Cs4CdFeF8 (Cmmm)

Cs4CdFeF8 was built from Cs2MnCl4 (I4/mmm) by replacing Cl by F, then replacing Mn by Cd, then replacing 50% of the Cd by Fe in an ordered pattern.

Method
We optimised the atoms and lattice with plane-wave HSE06 in our DFT code, keeping the symmetry. For comparison we relaxed it with r2SCAN (our DFT code) and the machine-learned potential PET-OMat-S+D3(BJ).

Computing times, on virtual CPUs of a shared AMD EPYC server
Method | k-points | One run
HSE06 (our DFT code) | 4×4×4 | 78 s on 6 CPUs
r2SCAN (our DFT code) | 4×4×4 | 91 s on 1 CPU
MS1 (VASP) | 4×4×4 | not given
SCAN (VASP) | 4×4×4 | not given
PBE0 (VASP) | 2×2×2 | not given
PET-OMat-S+D3(BJ) | n/a | under 1 s on 1 CPU
PBEsol+DMFT (w2dynamics) | 6×6×6 | not given
One run is the wall time to compute the 14-atom cell from scratch, at fixed geometry with those k-points, plus any analysis of its bands, orbitals and charges, which differs between methods. DMFT's k-points and times are for primitive cells, which can have fewer atoms, and one run covers its bands and all the iterations of its loop.

Bulk Cs4CdFeF8 was computed with parallel spins. At its relaxed geometry under PBEsol, the lower of two antiparallel starts ends within 15 meV per magnetic atom, so the true order is left open.

Structure
data_Cs4CdFeF8
_symmetry_space_group_name_H-M 'Cmmm'
_symmetry_Int_Tables_number 65
_cell_length_a 6.292
_cell_length_b 14.679
_cell_length_c 6.293
_cell_angle_alpha 90
_cell_angle_beta 90
_cell_angle_gamma 90
loop_
_atom_site_label
_atom_site_fract_x
_atom_site_fract_y
_atom_site_fract_z
F1 0.2457 0 0.2429
F2 0 0.1358 0
F3 0 0.3495 0.5
Fe1 0 0 0
Cd1 0 0.5 0.5
Cs1 0 0.3542 0
Cs2 0 0.1444 0.5

Stability
At 0 K, PBEsol in our DFT code finds no imaginary vibration at the zone centre, though PET-OMat-S+D3(BJ) finds almost no stiffness against one strain.

Properties
Property | Method and value
Band gap (eV) | HSE06 gives 3.04, r2SCAN gives 1.14
Formation energy (eV/atom) | HSE06 gives −2.684, r2SCAN gives −2.770
Spin moment per atom (μB) | HSE06 gives 0.29, r2SCAN gives 0.29
Volume per atom (Å³) | HSE06 gives 20.76, r2SCAN gives 20.22, PET-OMat-S+D3(BJ) gives 20.68

Local-orbital LDA in the program CP2K disagrees on the band gap, giving 0.00 eV. PBE0 typically makes a semiconductor's gap 0.5 eV too wide. The hybrid PBE0 in the program VASP disagrees on the band gap, giving 3.88 eV. Dynamical mean-field theory (PBEsol+DMFT in w2dynamics; U = 7.2 eV and J = 0.82 eV on Fe d; a static U of 12 eV on F p) describes the paramagnet at 600 K. Such results depend on U and J. The paramagnet is an insulator, but the Monte Carlo doesn't settle the size of its gap. It has unscreened d moments of up to 3.9 μB.